Rb2Mn5Sb4 (Cmcm)

The starting structure is that of Rb2Cd5As4 (Cmcm), with Cd replaced by Mn, and As replaced by Sb.

Method
VASP relaxed the atoms and the lattice in PBE, with PBE PAW potentials (Mn_pv, Rb_sv, Sb), a 520 eV cutoff, Gaussian smearing of 0.1 eV and 4×4×2 k-points along the computed cell's own vectors. The spins are collinear and spin–orbit coupling is left out, so no moment has an orbital part. An atom's moment is the part within a sphere round it, so the atoms' moments needn't add up to the cell's. In a test, such moments on V to Ni lay typically 0.2 to 0.4 μB from measured ordered moments. In a test, a search of spin orders like the one below ended with antiparallel spins for three in four known antiferromagnets, and with parallel ones for seven in eight ferromagnets.

Computing times, on virtual CPUs of a shared Intel Xeon server
Method | k-points | Work | Runs | Total CPU time
PBE (VASP) | 4×4×2 | 1 cell of 22 atoms, relaxed | 15 | 22 h
A total includes any relaxation, mostly from another method's geometry, and further runs for band edges, spin states, other properties or references, whose cells and meshes can differ.

The PBE formation energy is against the pure elements, each relaxed by the same method, and has no fitted corrections. In a test on known compounds, such values lay typically 0.05 eV per atom from measured enthalpies, and over 0.18 in one case of ten. It doesn't show whether the crystal is stable against other compounds.

Structure
The crystal is orthorhombic (Cmcm). Its 22-atom cell in extended XYZ format, in Å:
22
Lattice="6.3011 -3.5912 0 6.3011 3.5912 0 0 0 12.6996" pbc="T T T"
Mn 7.872 -0.879 3.175
Mn 7.872 0.879 9.525
Mn 4.73 0.879 9.525
Mn 4.73 -0.879 3.175
Mn 6.301 0.981 4.754
Mn 6.301 -0.981 7.945
Mn 6.301 0.981 1.595
Mn 6.301 -0.981 11.104
Mn 6.301 -3.482 3.175
Mn 6.301 3.482 9.525
Rb 2.888 0 6.35
Rb 2.888 0 0
Rb 9.714 0 6.35
Rb 9.714 0 0
Sb 4.189 1.814 3.175
Sb 4.189 -1.814 9.525
Sb 8.414 -1.814 9.525
Sb 8.414 1.814 3.175
Sb 6.301 -1.703 5.272
Sb 6.301 1.703 7.428
Sb 6.301 -1.703 1.078
Sb 6.301 1.703 11.621

Spin moments in μB, in the same order of atoms:
PBE: 3.73 −3.72 −3.72 3.73 −3.81 3.81 −3.81 3.81 −3.87 3.87 0.00 0.00 0.00 0.00 −0.01 0.01 0.01 −0.01 −0.01 0.01 −0.01 0.01

Results
Property | Method and value
Net spin moment of the 22-atom cell | PBE gives 0.00 μB
Formation energy | PBE gives −0.029 eV/atom
Volume | PBE gives 26.13 Å³ per atom

In PBE the state given has antiparallel spins that cancel, and a gap at the computed k-points. Its spins started with sizes of 4 μB on Mn. The crystal was first relaxed from a start with parallel spins, and two other patterns of signs were then tried at that geometry. The lower lay 136 meV per atom of Mn below the first state, so it was relaxed in its turn and is the one given. The first had parallel spins, with a net moment of 37.96 μB for this cell. An order that wasn't tried may lie lower. The relaxation kept the symmetry of the atoms and their starting spins. Any distortions of under 0.02 Å were then averaged out.